V2PtSi2 (Immm)

This crystal was modelled from Nb2NiSi2 (Immm) by replacing Nb by V, then replacing Ni by Pt.

Method
The geometry is from r2SCAN (our DFT code, 500 eV cutoff) under symmetry constraints. Single-point runs followed with RPA@r2SCAN (VASP). Values from the hybrid HSE06 (our DFT code) and PBEsol (our DFT code) follow a separate relaxation.

Computing times, on virtual CPUs of a shared AMD EPYC server
Method | k-points | One run
r2SCAN (our DFT code) | 13×13×13 | 2.1 min on 1 CPU
PBEsol (our DFT code) | 13×13×13 | 67 s on 1 CPU
mBEEF (VASP) | 13×13×13 | not given
r2SCAN+rVV10 (our DFT code) | 13×13×13 | 70 s on 1 CPU
HISS (our DFT code) | 11×11×11 | 2.4 min on 8 CPUs
HSE06 (our DFT code) | 11×11×11 | 2.4 min on 8 CPUs
RPA@r2SCAN (VASP) | n/a | not given
PBEsol+DMFT (w2dynamics) | 10×10×10 | not given
One run is the wall time to compute the 5-atom cell from scratch, at fixed geometry with those k-points, plus any analysis of its bands, orbitals and charges, which differs between methods. The RPA's time for a cell covers about twenty starts of its program, on the primitive cell and several k-meshes, which count as one run. DMFT's k-points and times are for primitive cells, which can have fewer atoms, and one run covers its bands and all the iterations of its loop.

The RPA's numerical error is about 5 meV per atom in a crystal with a clear gap and 15 in one without, or at times three times that, so it doesn't resolve smaller differences. HSE06 tends to make a metal's bands too wide and its moments too large, so a GGA is often nearer to measurement. The density of states is a broadened average over interpolated bands, and can be 20% or more from the value at the Fermi level itself.

Properties
Property | Method and value
Formation energy (eV/atom) | r2SCAN gives −0.506, HSE06 gives −0.558, PBEsol gives −0.534, RPA@r2SCAN gives −0.469
Volume per atom (Å³) | r2SCAN gives 13.74, HSE06 gives 13.62, PBEsol gives 13.58
Bulk modulus (GPa) | PBEsol gives 205
Density of states at E_F (states/eV per atom) | r2SCAN gives 0.61, HSE06 gives 0.31, PBEsol gives 0.71
Shear modulus (GPa) | PBEsol gives 69
Debye temperature from elasticity (K) | PBEsol gives 397
Highest phonon at Γ (cm⁻¹) | r2SCAN gives 541, HSE06 gives 539, PBEsol gives 542

It has no band gap in r2SCAN, and the states at the Fermi level are mainly V d. It has none in HISS or HSE06 either. Dynamical mean-field theory (PBEsol+DMFT in w2dynamics; U = 4.9 eV and J = 0.64 eV on V d) describes the paramagnet at 600 K. Such results depend on U and J. The paramagnet is a Fermi liquid. It has a mass enhancement of 1.4 and no large unscreened d moment.

Stability
At 0 K, r2SCAN finds no imaginary vibration at the zone centre.

Structure
The crystal is orthorhombic (Immm). Its primitive cell in POSCAR format:
V2PtSi2
1.0
-1.882 2.553 3.5734
1.882 -2.553 3.5734
1.882 2.553 -3.5734
Si Pt V
2 1 2
Direct
0.2773 0 0.2773
0.7227 0 0.7227
0 0.5 0.5
0.3092 0.3092 0
0.6908 0.6908 0